Relaxed structures: Zn2SeTe

In Zn2SeTe, every Zn atom was replaced by Cd, Hg or Pb. Each began in the structure of Zn2SeTe, and the atoms and the lattice relaxed within its symmetry.

Zn2SeTe (R-3m), unstable to distortion according to a learned potential, relaxed in r2SCAN (VASP):
{"group": "R-3m", "cell": {"a": 3.879, "c": 19.429}, "sites": [["Se", "3a", 0, 0, 0], ["Te", "3b", 0, 0, 0.5], ["Zn", "6c", 0, 0, 0.2566]]}

Zn2SeTe (R-3m), unstable to distortion according to a learned potential, relaxed in LDA (CP2K):
{"group": "R-3m", "cell": {"a": 3.804, "c": 19.23}, "sites": [["Se", "3a", 0, 0, 0], ["Te", "3b", 0, 0, 0.5], ["Zn", "6c", 0, 0, 0.2574]]}

Cd2SeTe (R-3m), unstable to distortion according to a learned potential, relaxed in r2SCAN (VASP):
{"group": "R-3m", "cell": {"a": 4.153, "c": 20.542}, "sites": [["Cd", "6c", 0, 0, 0.2555], ["Se", "3a", 0, 0, 0], ["Te", "3b", 0, 0, 0.5]]}

Cd2SeTe (R-3m), unstable to distortion according to a learned potential, relaxed in LDA (CP2K):
{"group": "R-3m", "cell": {"a": 4.067, "c": 20.302}, "sites": [["Cd", "6c", 0, 0, 0.256], ["Se", "3a", 0, 0, 0], ["Te", "3b", 0, 0, 0.5]]}

Hg2SeTe (R-3m), unstable to distortion according to a learned potential, relaxed in r2SCAN (VASP):
{"group": "R-3m", "cell": {"a": 4.184, "c": 20.625}, "sites": [["Hg", "6c", 0, 0, 0.2548], ["Se", "3a", 0, 0, 0], ["Te", "3b", 0, 0, 0.5]]}

Hg2SeTe (R-3m), unstable to distortion according to a learned potential, relaxed in LDA (CP2K):
{"group": "R-3m", "cell": {"a": 4.099, "c": 20.199}, "sites": [["Hg", "6c", 0, 0, 0.2552], ["Se", "3a", 0, 0, 0], ["Te", "3b", 0, 0, 0.5]]}

Pb2SeTe (R-3m), relaxed in r2SCAN (VASP):
{"group": "R-3m", "cell": {"a": 4.495, "c": 22.001}, "sites": [["Pb", "6c", 0, 0, 0.2554], ["Se", "3a", 0, 0, 0], ["Te", "3b", 0, 0, 0.5]]}

Pb2SeTe (R-3m), relaxed in LDA (CP2K):
{"group": "R-3m", "cell": {"a": 4.371, "c": 21.376}, "sites": [["Pb", "6c", 0, 0, 0.2556], ["Se", "3a", 0, 0, 0], ["Te", "3b", 0, 0, 0.5]]}
